Relaxed structures: W3Se2Te4

A uniaxial stress strained W3Se2Te4 along [0001]. Positive strain is tensile. Indices refer to the conventional cell of the ordered crystal (P-6m2). The atoms and the rest of the lattice relaxed, so that the only stress is the imposed one.

W3Se2Te4 (P-6m2), relaxed in LDA (GPAW):
{"group": "P-6m2", "cell": {"a": 3.387, "c": 21.066}, "sites": [["Se", "2g", 0, 0, 0.0767], ["Te", "2i", "2/3", "1/3", 0.2269], ["Te", "2i", "2/3", "1/3", 0.4008], ["W", "1e", "2/3", "1/3", 0], ["W", "2g", 0, 0, 0.3139]]}

W3Se2Te4 (P-6m2), -0.8% uniaxial strain along [0001], relaxed in r2SCAN+rVV10 (our DFT code):
{"group": "P-6m2", "cell": {"a": 3.453, "c": 21.365}, "sites": [["Se", "2g", 0, 0, 0.0755], ["Te", "2i", "2/3", "1/3", 0.231], ["Te", "2i", "2/3", "1/3", 0.4025], ["W", "1e", "2/3", "1/3", 0], ["W", "2g", 0, 0, 0.3168]]}

W3Se2Te4 (P-6m2), -0.8% uniaxial strain along [0001], relaxed in rVV10 (our DFT code):
{"group": "P-6m2", "cell": {"a": 3.51, "c": 21.324}, "sites": [["Se", "2g", 0, 0, 0.077], ["Te", "2i", "2/3", "1/3", 0.2304], ["Te", "2i", "2/3", "1/3", 0.4053], ["W", "1e", "2/3", "1/3", 0], ["W", "2g", 0, 0, 0.3178]]}

W3Se2Te4 (P-6m2), -1.6% uniaxial strain along [0001], relaxed in r2SCAN+rVV10 (our DFT code):
{"group": "P-6m2", "cell": {"a": 3.455, "c": 21.193}, "sites": [["Se", "2g", 0, 0, 0.0761], ["Te", "2i", "2/3", "1/3", 0.2305], ["Te", "2i", "2/3", "1/3", 0.4033], ["W", "1e", "2/3", "1/3", 0], ["W", "2g", 0, 0, 0.3169]]}

W3Se2Te4 (P-6m2), -1.6% uniaxial strain along [0001], relaxed in rVV10 (our DFT code):
{"group": "P-6m2", "cell": {"a": 3.512, "c": 21.152}, "sites": [["Se", "2g", 0, 0, 0.0775], ["Te", "2i", "2/3", "1/3", 0.23], ["Te", "2i", "2/3", "1/3", 0.4059], ["W", "1e", "2/3", "1/3", 0], ["W", "2g", 0, 0, 0.3179]]}

W3Se2Te4 (P-6m2), -2.4% uniaxial strain along [0001], relaxed in r2SCAN+rVV10 (our DFT code):
{"group": "P-6m2", "cell": {"a": 3.456, "c": 21.02}, "sites": [["Se", "2g", 0, 0, 0.0766], ["Te", "2i", "2/3", "1/3", 0.23], ["Te", "2i", "2/3", "1/3", 0.404], ["W", "1e", "2/3", "1/3", 0], ["W", "2g", 0, 0, 0.317]]}

W3Se2Te4 (P-6m2), -2.4% uniaxial strain along [0001], relaxed in rVV10 (our DFT code):
{"group": "P-6m2", "cell": {"a": 3.515, "c": 20.98}, "sites": [["Se", "2g", 0, 0, 0.078], ["Te", "2i", "2/3", "1/3", 0.2293], ["Te", "2i", "2/3", "1/3", 0.4064], ["W", "1e", "2/3", "1/3", 0], ["W", "2g", 0, 0, 0.3179]]}

W3Se2Te4 (P-6m2), -2.4% uniaxial strain along [0001], relaxed in LDA (GPAW):
{"group": "P-6m2", "cell": {"a": 3.392, "c": 20.57}, "sites": [["Se", "2g", 0, 0, 0.0783], ["Te", "2i", "2/3", "1/3", 0.2263], ["Te", "2i", "2/3", "1/3", 0.4038], ["W", "1e", "2/3", "1/3", 0], ["W", "2g", 0, 0, 0.3151]]}

W3Se2Te4 (P-6m2), -2.4% uniaxial strain along [0001], other dimensions held, relaxed in r2SCAN+rVV10 (our DFT code):
{"group": "P-6m2", "cell": {"a": 3.451, "c": 21.02}, "sites": [["Se", "2g", 0, 0, 0.0767], ["Te", "2i", "2/3", "1/3", 0.23], ["Te", "2i", "2/3", "1/3", 0.4041], ["W", "1e", "2/3", "1/3", 0], ["W", "2g", 0, 0, 0.317]]}

W3Se2Te4 (P-6m2), -2.4% uniaxial strain along [0001], other dimensions held, relaxed in rVV10 (our DFT code):
{"group": "P-6m2", "cell": {"a": 3.508, "c": 20.98}, "sites": [["Se", "2g", 0, 0, 0.0781], ["Te", "2i", "2/3", "1/3", 0.2293], ["Te", "2i", "2/3", "1/3", 0.4066], ["W", "1e", "2/3", "1/3", 0], ["W", "2g", 0, 0, 0.3179]]}
